Computed properties of RbCoO6Br (P312)

This crystal was modelled from RbCoO6I (P312) by replacing I by Br.

Our DFT code relaxed the cell in r2SCAN, with our DFT code's soft PAW datasets, plane waves to 500 eV, Gaussian smearing of 0.1 eV. A copy was also relaxed with PBEsol (our DFT code) and the machine-learned potential MACE-MPA-0.

Computing times, on virtual CPUs of a shared AMD EPYC server
Method | k-points | One run
r2SCAN (our DFT code) | 8×8×5 | 1.7 min on 1 CPU
r2SCAN (VASP) | 8×8×5 | not given
PBEsol (our DFT code) | 8×8×5 | 80 s on 1 CPU
TM (VASP) | 8×8×5 | not given
r2SCAN (our DFT code, second run) | 8×8×5 | 61 s on 1 CPU
MACE-MPA-0 | n/a | under 1 s on 1 CPU
PBEsol+DMFT (w2dynamics) | 10×10×6 | not given
One run is the wall time to compute the 9-atom cell from scratch, at fixed geometry with those k-points, plus any analysis of its bands, orbitals and charges, which differs between methods. DMFT's k-points and times are for primitive cells, which can have fewer atoms, and one run covers its bands and all the iterations of its loop.

r2SCAN often misses the gap of magnetic compounds like this one. The formation energy's elemental references include the Br2 molecule. Bulk RbCoO6Br was computed with parallel spins. At its relaxed geometry under PBEsol, the lower of two antiparallel starts ends within 15 meV per magnetic atom, so the true order is left open. A review of the runs doubts the band gap from r2SCAN (our DFT code) and r2SCAN (our DFT code, second run), as the run may have ended in a false, metastable or unconverged electronic or spin state. A review of the runs doubts the band gap from PBEsol+DMFT (w2dynamics), as a threshold in the analysis may have set a very small gap to zero, or decided whether a gap counts as direct.

data_RbCoO6Br
_symmetry_space_group_name_H-M 'P312'
_symmetry_Int_Tables_number 149
_cell_length_a 4.813
_cell_length_b 4.813
_cell_length_c 6.435
_cell_angle_alpha 90
_cell_angle_beta 90
_cell_angle_gamma 120
loop_
_atom_site_label
_atom_site_fract_x
_atom_site_fract_y
_atom_site_fract_z
O1 0.6248 0.0075 0.3401
Co1 0.3333 0.6667 0.5
Rb1 0 0 0
Br1 0.6667 0.3333 0.5

Method | Formation energy (eV/atom) | Spin moment per atom (μB) | Volume per atom (Å³) | Bulk modulus (GPa)
r2SCAN | −0.508 | 0.11 | 14.35 | n/a
PBEsol | −0.563 | 0.11 | 14.32 | n/a
MACE-MPA-0 | n/a | n/a | 14.74 | 61

It has no band gap in r2SCAN. The hybrid HSE06 in our DFT code has no result, as its electronic state failed the program's own checks. The hybrid HSE06 in the program VASP has no result, as it failed a test of convergence. Dynamical mean-field theory (PBEsol+DMFT in w2dynamics; U = 8.1 eV and J = 0.88 eV on Co d; a static U of 3 eV on Br p and 8 eV on O p) describes the paramagnet at 600 K. Such results depend on U and J, and some true Mott insulators stay metals. The paramagnet is a bad metal, in which d electrons of Co scatter too strongly to form quasiparticles, so it has no mass enhancement. It has unscreened d moments of up to 0.9 μB.

At 0 K, PBEsol finds no imaginary vibration at the zone centre.